Relaxed structures: MgSiN2

In MgSiN2, every Si atom was replaced by Sn or Hf. Each began in the structure of MgSiN2, and the atoms and the lattice relaxed within its symmetry.

MgSnN2 (I-42d), relaxed in PBEsol (VASP):
{"group": "I-42d", "cell": {"a": 4.832, "c": 9.556}, "sites": [["Mg", "4a", 0, 0, 0], ["N", "8d", 0.2466, 0.25, 0.625], ["Sn", "4b", 0, 0, 0.5]]}

MgHfN2 (I-42d), relaxed in PBEsol (VASP):
{"group": "I-42d", "cell": {"a": 4.812, "c": 9.606}, "sites": [["Hf", "4b", 0, 0, 0.5], ["Mg", "4a", 0, 0, 0], ["N", "8d", 0.2366, 0.25, 0.625]]}
